Trigonal PbSnSe3 from first principles

The starting structure is that of In2Se3 (C2/m), with In replaced by equal parts of Pb and Sn in one ordered arrangement.

Method
VASP relaxed the cell in rev-vdW-DF2, with PBE PAW potentials (Se, Sn_d, Pb_d), a 450 eV cutoff, Gaussian smearing of 0.1 eV.

Computing times, on virtual CPUs of a shared server
Method | k-points | One run
rev-vdW-DF2 (VASP) | 11×11×4 | 2 min on 6 CPUs
r2SCAN+rVV10 (VASP) | 11×11×4 | 6.9 min on 1 CPU
One run is the wall time to compute the 5-atom cell from scratch, at fixed geometry with those k-points, plus any analysis of its bands, orbitals and charges, which differs between methods.

The density of states is a broadened average over interpolated bands, and can be 20% or more from the value at the Fermi level itself.

Properties
Property | rev-vdW-DF2
Formation energy (eV/atom) | −0.367
Volume per atom (Å³) | 27.54
Density of states at E_F (states/eV per atom) | 0.25

It has no band gap in rev-vdW-DF2, and the states at the Fermi level are mainly Se p.

Structure
Trigonal, P3m1 (No. 156), with a = 4.018 Å, c = 9.848 Å
Se 1a (0, 0, 0.034), 1b (1/3, 2/3, 0.356), 1c (2/3, 1/3, 0.624)
Sn 1c (2/3, 1/3, 0.200)
Pb 1b (1/3, 2/3, 0.787)